Relaxed structures: SrCaO2

In SrCaO2, every Ca atom was replaced by Mg, Cd or Ba. Each began in the structure of SrCaO2, and the atoms and the lattice relaxed within its symmetry.

SrCaO2 (P4/mmm), relaxed in AM05 (ABINIT):
{"group": "P4/mmm", "cell": {"a": 3.52, "c": 4.972}, "sites": [["Ca", "1a", 0, 0, 0], ["O", "1b", 0, 0, 0.5], ["O", "1c", 0.5, 0.5, 0], ["Sr", "1d", 0.5, 0.5, 0.5]]}

SrCaO2 (P4/mmm), relaxed in MS-B86bl (VASP):
{"group": "P4/mmm", "cell": {"a": 3.579, "c": 5.065}, "sites": [["Ca", "1a", 0, 0, 0], ["O", "1b", 0, 0, 0.5], ["O", "1c", 0.5, 0.5, 0], ["Sr", "1d", 0.5, 0.5, 0.5]]}

SrMgO2 (P4/mmm), unstable to distortion according to a learned potential, relaxed in HSE06 (our DFT code):
{"group": "P4/mmm", "cell": {"a": 3.405, "c": 4.784}, "sites": [["Mg", "1a", 0, 0, 0], ["O", "1b", 0, 0, 0.5], ["O", "1c", 0.5, 0.5, 0], ["Sr", "1d", 0.5, 0.5, 0.5]]}

SrMgO2 (P4/mmm), unstable to distortion according to a learned potential, relaxed in PBEsol (our DFT code):
{"group": "P4/mmm", "cell": {"a": 3.398, "c": 4.778}, "sites": [["Mg", "1a", 0, 0, 0], ["O", "1b", 0, 0, 0.5], ["O", "1c", 0.5, 0.5, 0], ["Sr", "1d", 0.5, 0.5, 0.5]]}

SrMgO2 (P4/mmm), unstable to distortion according to a learned potential, relaxed in AM05 (ABINIT):
{"group": "P4/mmm", "cell": {"a": 3.405, "c": 4.788}, "sites": [["Mg", "1a", 0, 0, 0], ["O", "1b", 0, 0, 0.5], ["O", "1c", 0.5, 0.5, 0], ["Sr", "1d", 0.5, 0.5, 0.5]]}

SrMgO2 (P4/mmm), unstable to distortion according to a learned potential, relaxed in MS-B86bl (VASP):
{"group": "P4/mmm", "cell": {"a": 3.45, "c": 4.851}, "sites": [["Mg", "1a", 0, 0, 0], ["O", "1b", 0, 0, 0.5], ["O", "1c", 0.5, 0.5, 0], ["Sr", "1d", 0.5, 0.5, 0.5]]}

SrMgO2 (P4/mmm), unstable to distortion according to a learned potential, relaxed in r2SCAN+D3(BJ)-ATM (our DFT code):
{"group": "P4/mmm", "cell": {"a": 3.401, "c": 4.784}, "sites": [["Mg", "1a", 0, 0, 0], ["O", "1b", 0, 0, 0.5], ["O", "1c", 0.5, 0.5, 0], ["Sr", "1d", 0.5, 0.5, 0.5]]}

SrCdO2 (P4/mmm), unstable to distortion according to a learned potential, relaxed in HSE06 (our DFT code):
{"group": "P4/mmm", "cell": {"a": 3.5, "c": 4.905}, "sites": [["Cd", "1a", 0, 0, 0], ["O", "1b", 0, 0, 0.5], ["O", "1c", 0.5, 0.5, 0], ["Sr", "1d", 0.5, 0.5, 0.5]]}

SrCdO2 (P4/mmm), unstable to distortion according to a learned potential, relaxed in r2SCAN (our DFT code):
{"group": "P4/mmm", "cell": {"a": 3.502, "c": 4.914}, "sites": [["Cd", "1a", 0, 0, 0], ["O", "1b", 0, 0, 0.5], ["O", "1c", 0.5, 0.5, 0], ["Sr", "1d", 0.5, 0.5, 0.5]]}

SrCdO2 (P4/mmm), unstable to distortion according to a learned potential, relaxed in MS-B86bl (VASP):
{"group": "P4/mmm", "cell": {"a": 3.55, "c": 4.976}, "sites": [["Cd", "1a", 0, 0, 0], ["O", "1b", 0, 0, 0.5], ["O", "1c", 0.5, 0.5, 0], ["Sr", "1d", 0.5, 0.5, 0.5]]}

SrCdO2 (P4/mmm), unstable to distortion according to a learned potential, relaxed in r2SCAN+D3(BJ)-ATM (our DFT code):
{"group": "P4/mmm", "cell": {"a": 3.491, "c": 4.901}, "sites": [["Cd", "1a", 0, 0, 0], ["O", "1b", 0, 0, 0.5], ["O", "1c", 0.5, 0.5, 0], ["Sr", "1d", 0.5, 0.5, 0.5]]}

BaSrO2 (P4/mmm), relaxed in MS-B86bl (VASP):
{"group": "P4/mmm", "cell": {"a": 3.833, "c": 5.415}, "sites": [["Ba", "1a", 0, 0, 0], ["O", "1b", 0, 0, 0.5], ["O", "1c", 0.5, 0.5, 0], ["Sr", "1d", 0.5, 0.5, 0.5]]}

BaSrO2 (P4/mmm), relaxed in r2SCAN+D3(BJ)-ATM (our DFT code):
{"group": "P4/mmm", "cell": {"a": 3.788, "c": 5.352}, "sites": [["Ba", "1a", 0, 0, 0], ["O", "1b", 0, 0, 0.5], ["O", "1c", 0.5, 0.5, 0], ["Sr", "1d", 0.5, 0.5, 0.5]]}

SrCdO2 (P4/mmm), held on the lattice of SrCaO2, relaxed in HSE06 (our DFT code):
{"group": "P4/mmm", "cell": {"a": 3.532, "c": 4.991}, "sites": [["Cd", "1a", 0, 0, 0], ["O", "1b", 0, 0, 0.5], ["O", "1c", 0.5, 0.5, 0], ["Sr", "1d", 0.5, 0.5, 0.5]]}

SrCdO2 (P4/mmm), held on the lattice of SrCaO2, relaxed in PBEsol (our DFT code):
{"group": "P4/mmm", "cell": {"a": 3.511, "c": 4.96}, "sites": [["Cd", "1a", 0, 0, 0], ["O", "1b", 0, 0, 0.5], ["O", "1c", 0.5, 0.5, 0], ["Sr", "1d", 0.5, 0.5, 0.5]]}

SrCdO2 (P4/mmm), held on the lattice of SrCaO2, relaxed in r2SCAN (our DFT code):
{"group": "P4/mmm", "cell": {"a": 3.534, "c": 4.993}, "sites": [["Cd", "1a", 0, 0, 0], ["O", "1b", 0, 0, 0.5], ["O", "1c", 0.5, 0.5, 0], ["Sr", "1d", 0.5, 0.5, 0.5]]}

SrCdO2 (P4/mmm), held on the lattice of SrCaO2, relaxed in MS-B86bl (VASP):
{"group": "P4/mmm", "cell": {"a": 3.579, "c": 5.065}, "sites": [["Cd", "1a", 0, 0, 0], ["O", "1b", 0, 0, 0.5], ["O", "1c", 0.5, 0.5, 0], ["Sr", "1d", 0.5, 0.5, 0.5]]}

SrCdO2 (P4/mmm), held on the lattice of SrCaO2, relaxed in r2SCAN+D3(BJ)-ATM (our DFT code):
{"group": "P4/mmm", "cell": {"a": 3.523, "c": 4.978}, "sites": [["Cd", "1a", 0, 0, 0], ["O", "1b", 0, 0, 0.5], ["O", "1c", 0.5, 0.5, 0], ["Sr", "1d", 0.5, 0.5, 0.5]]}
